Hexagonal Rb3Mn2ZnF9 from first principles

The starting structure is that of RbZnF3 (P63/mmc), with the Zn on one of its sites replaced by Mn.

Method
VASP relaxed the atoms and the lattice in PBE+U, with PBE PAW potentials (F, Mn_pv, Zn, Rb_sv), a 520 eV cutoff, Gaussian smearing of 0.05 eV, U = 3.9 eV on Mn d and 4×4×2 k-points along the computed cell's own vectors. r2SCAN was run once at that geometry, with no U, from the same starting spins. The spins are collinear and spin–orbit coupling is left out, so no moment has an orbital part. An atom's moment is the part within a sphere round it, so the atoms' moments needn't add up to the cell's. In a test, such moments on V to Ni lay typically 0.2 to 0.4 μB from measured ordered moments. In a test, a search of spin orders like the one below ended with antiparallel spins for three in four known antiferromagnets, and with parallel ones for seven in eight ferromagnets.

Computing times, on virtual CPUs of a shared server
Method | k-points | Work | Runs | Total CPU time
PBE+U (VASP) | 4×4×2 | 1 cell of 30 atoms, relaxed | 6 | 5.3 h
r2SCAN (VASP) | 4×4×2 | 1 cell of 30 atoms, fixed geometry | 1 | 1.9 h
A total includes any relaxation, mostly from another method's geometry, and further runs for band edges, spin states, other properties or references, whose cells and meshes can differ.

The PBE+U formation energy is against the pure elements, each relaxed by the same method but with no U on Mn. It includes the fitted corrections of Wang et al. (2021) that the Materials Project uses: −0.462 eV for each F and −1.668 eV for each Mn. In a test on known compounds, such values lay typically 0.05 eV per atom from measured enthalpies, and over 0.18 in one case of ten. It doesn't show whether the crystal is stable against other compounds.

Structure
The crystal is hexagonal (P63/mmc). Its 30-atom cell in POSCAR format:
Rb3Mn2ZnF9
1.0
6.1108 0 0
-3.0554 5.2921 0
0 0 15.0044
F Mn Zn Rb
18 4 2 6
Direct
0.1621 0.3242 0.9212
0.6758 0.8379 0.9212
0.1621 0.8379 0.9212
0.8379 0.1621 0.4212
0.3242 0.1621 0.0788
0.8379 0.6758 0.4212
0.3242 0.1621 0.4212
0.1621 0.3242 0.5788
0.1621 0.8379 0.5788
0.8379 0.1621 0.0788
0.8379 0.6758 0.0788
0.6758 0.8379 0.5788
0.0307 0.5153 0.75
0.5153 0.0307 0.25
0.5153 0.4847 0.25
0.4847 0.5153 0.75
0.4847 0.9693 0.75
0.9693 0.4847 0.25
0.6667 0.3333 0.1518
0.3333 0.6667 0.6518
0.3333 0.6667 0.8482
0.6667 0.3333 0.3482
0 0 0
0 0 0.5
0.6667 0.3333 0.9022
0.3333 0.6667 0.4022
0.3333 0.6667 0.0978
0.6667 0.3333 0.5978
0 0 0.25
0 0 0.75

Spin moments in μB, in the same order of atoms:
PBE+U: −0.02 −0.02 −0.02 −0.02 0.02 −0.02 −0.02 0.02 0.02 0.02 0.02 0.02 0.00 0.00 0.00 0.00 0.00 0.00 4.66 4.66 −4.66 −4.66 0.00 0.00 0.00 0.00 0.00 0.00 0.00 0.00
r2SCAN: −0.03 −0.03 −0.03 −0.03 0.03 −0.03 −0.03 0.03 0.03 0.03 0.03 0.03 0.00 0.00 0.00 0.00 0.00 0.00 4.60 4.60 −4.60 −4.60 0.00 0.00 0.00 0.00 0.00 0.00 0.00 0.00

Results
Property | Method and value
Net spin moment of the 30-atom cell | PBE+U gives 0.00 μB, r2SCAN gives 0.00 μB
Formation energy | PBE+U gives −2.940 eV/atom
Volume | PBE+U gives 16.17 Å³ per atom

In PBE+U the state given has antiparallel spins that cancel, and a gap at the computed k-points. Its spins started with sizes of 5 μB on Mn. The crystal was first relaxed from a start with parallel spins, and two other patterns of signs were then tried at that geometry. The lower lay 6 meV per atom of Mn below the first state, so it was relaxed in its turn and is the one given. The first had parallel spins, with a net moment of 20.00 μB for this cell. So small a difference leaves the true order open. The relaxation kept the symmetry of the atoms and their starting spins. Any distortions of under 0.02 Å were then averaged out.